Crystal record: KCeRu2O6 (P4/mmm)

This crystal was derived from NaLaRu2O6 (P4/mmm; itself made from SrRuO3 by substitution) by replacing Na by K, then replacing La by Ce.

VASP relaxed the cell in PBEsol, with PBE PAW potentials (O, K_sv, Ru_pv, Ce), a 520 eV cutoff, Gaussian smearing of 0.1 eV. That geometry also served for LAK (VASP). A copy was also relaxed with the machine-learned potential SevenNet-l3i5.

Computing times, on virtual CPUs of a shared Intel Xeon server
Method | k-points | One run
PBEsol (VASP) | 8×8×4 | 18 min on 8 CPUs
LAK (VASP) | 8×8×4 | 54 min on 2 CPUs
SevenNet-l3i5 | n/a | under 1 s on 1 CPU
One run is the wall time to compute the 10-atom cell from scratch, at fixed geometry with those k-points, plus any analysis of its bands, orbitals and charges, which differs between methods.

A machine-learned potential finds that this structure, once disturbed, distorts and gains at least 32 meV per atom. In a related crystal, the spin moment per atom still moved on a denser k-mesh. PBEsol often misses the gap of magnetic compounds like this one. PBEsol: Without U the 4f levels lie too near the Fermi level. LAK: Without U the 4f levels lie too near the Fermi level. The density of states is a broadened average over interpolated bands, and can be 20% or more from the value at the Fermi level itself. The spins were started parallel, and another order may lie lower.

Formation energy (eV/atom): PBEsol gives −1.802, SevenNet-l3i5 gives −1.677
Spin moment per atom (μB): PBEsol gives 0.14, LAK gives 0.38
Volume per atom (Å³): PBEsol gives 11.78, SevenNet-l3i5 gives 12.40
Bulk modulus (GPa): SevenNet-l3i5 gives 194
Density of states at E_F (states/eV per atom): PBEsol gives 1.02, LAK gives 0.70

It has no band gap in PBEsol, and the states at the Fermi level are mainly Ce f and Ru d.

At 0 K, SevenNet-l3i5 finds it unstable, with imaginary vibration at the zone centre (down to 38i cm⁻¹).

The crystal is tetragonal (P4/mmm). Its primitive cell in POSCAR format:
KCeRu2O6
1.0
-3.9245 0 0
0 -3.9245 0
0 0 7.6482
O K Ru Ce
6 1 2 1
Direct
0 0 0
0 0.5 0.7112
0.5 0 0.7112
0 0 0.5
0 0.5 0.2888
0.5 0 0.2888
0.5 0.5 0
0 0 0.7539
0 0 0.2461
0.5 0.5 0.5